InB4Sb5 (R3m)

The starting structure is that of InGa4Sb5 (R3m), with Ga replaced by B.

VASP relaxed the cell in rev-vdW-DF2, with PBE PAW potentials (B, In_d, Sb), a 520 eV cutoff, Gaussian smearing of 0.1 eV.

Computing times, on virtual CPUs of a shared server
Method | k-points | One run
rev-vdW-DF2 (VASP) | 10×10×10 | 2.6 min on 6 CPUs
LAK (VASP) | 10×10×10 | 11 min on 8 CPUs
One run is the wall time to compute the 10-atom cell from scratch, at fixed geometry with those k-points, plus any analysis of its bands, orbitals and charges, which differs between methods.

A machine-learned potential finds that this structure, once disturbed, distorts and gains at least 26 meV per atom. The density of states is a broadened average over interpolated bands, and can be 20% or more from the value at the Fermi level itself.

The crystal is trigonal (R3m). Its primitive cell in fractional coordinates:
a, b, c = 3.663, 3.663, 18.545 Å; α, β, γ = 90°, 95.67°, 120°
B 0.9651 0.9825 0.9476
B 0.1878 0.5939 0.7816
B 0.4105 0.2052 0.6157
B 0.6324 0.8162 0.4486
In 0.7757 0.3879 0.1636
Sb 0.8833 0.9416 0.8249
Sb 0.1054 0.5527 0.6581
Sb 0.3277 0.1638 0.4915
Sb 0.55 0.775 0.3249
Sb 0.6622 0.3311 0.9933

Formation energy (eV/atom): rev-vdW-DF2 gives 0.396
Volume per atom (Å³): rev-vdW-DF2 gives 21.41
Density of states at E_F (states/eV per atom): rev-vdW-DF2 gives 0.25

It has no band gap in rev-vdW-DF2, and the states at the Fermi level are mainly Sb p and B p. With 13×13×13 k-points in place of 10×10×10, rev-vdW-DF2 gives a density of states at E_F of 0.29 states/eV per atom.

In rev-vdW-DF2 it is unstable against its elements.